Computed properties of Hf4InAlC2 (P-6m2)

This crystal was modelled from Ti4InAlC2 (P-6m2; itself made from Ti2AlN by substitution) by replacing Ti by Hf.

How was it computed?
The geometry is from PBE (GPAW, 550 eV cutoff) under symmetry constraints. Values from the machine-learned potential PET-OMat-S and PBEsol (VASP) follow a separate relaxation.

Computing times, on virtual CPUs of a shared server
Method | k-points | One run
PBE (GPAW) | 14×14×3 | 2.7 min on 2 CPUs
PBEsol (VASP) | 14×14×3 | not given
r2SCAN (VASP) | 14×14×3 | not given
PET-OMat-S | n/a | under 1 s on 1 CPU
One run is the wall time to compute the 8-atom cell from scratch, at fixed geometry with those k-points, plus any analysis of its bands, orbitals and charges, which differs between methods.

The density of states is a broadened average over interpolated bands, and can be 20% or more from the value at the Fermi level itself. The formation energy's elemental references include diamond-cubic C.

Where are the atoms?
The crystal is hexagonal (P-6m2). Its primitive cell in POSCAR format:
Hf4InAlC2
1.0
3.3055 0 0
-1.6527 2.8626 0
0 0 14.6387
C Al Hf In
2 1 4 1
Direct
0.6667 0.3333 0.7545
0.6667 0.3333 0.2455
0.3333 0.6667 0
0 0 0.8403
0.3333 0.6667 0.3288
0.3333 0.6667 0.6712
0 0 0.1597
0 0 0.5

What does the calculation predict?
Property | PBE | PET-OMat-S | PBEsol
Formation energy (eV/atom) | −0.730 | −0.738 | −0.768
Volume per atom (Å³) | 17.31 | 17.25 | 16.73
Bulk modulus (GPa) | n/a | 132 | n/a
Density of states at E_F (states/eV per atom) | 0.27 | n/a | 0.26

It has no band gap in PBE, and the states at the Fermi level are mainly Hf d.

What is known of its stability?
At 0 K, PET-OMat-S finds no imaginary vibration in a supercell of 32 atoms.